Relaxed structures: Sn

The crystal structure of Sn was changed from I4/mmm to hcp or fcc. The composition was held, and the atoms and the lattice relaxed within each structure's symmetry.

Sn (I4/mmm), relaxed in LDA+SOC (our DFT code):
{"group": "I4/mmm", "cell": {"a": 3.877, "c": 3.403}, "sites": [["Sn", "2a", 0, 0, 0]]}

Sn (I4/mmm), relaxed in LDA (SIESTA):
{"group": "I4/mmm", "cell": {"a": 3.919, "c": 3.413}, "sites": [["Sn", "2a", 0, 0, 0]]}

Sn (Fm-3m), relaxed in PBEsol (GPAW) (doubtful: the k-mesh, or the interpolation on it, may be too coarse):
{"group": "Fm-3m", "cell": {"a": 4.719}, "sites": [["Sn", "4a", 0, 0, 0]]}

Sn (Fm-3m), relaxed in LDA+SOC (our DFT code) (doubtful: the k-mesh, or the interpolation on it, may be too coarse):
{"group": "Fm-3m", "cell": {"a": 4.687}, "sites": [["Sn", "4a", 0, 0, 0]]}

Sn (Fm-3m), relaxed in r2SCAN (our DFT code) (doubtful: the k-mesh, or the interpolation on it, may be too coarse):
{"group": "Fm-3m", "cell": {"a": 4.774}, "sites": [["Sn", "4a", 0, 0, 0]]}

Sn (Fm-3m), relaxed in LDA (SIESTA):
{"group": "Fm-3m", "cell": {"a": 4.72}, "sites": [["Sn", "4a", 0, 0, 0]]}
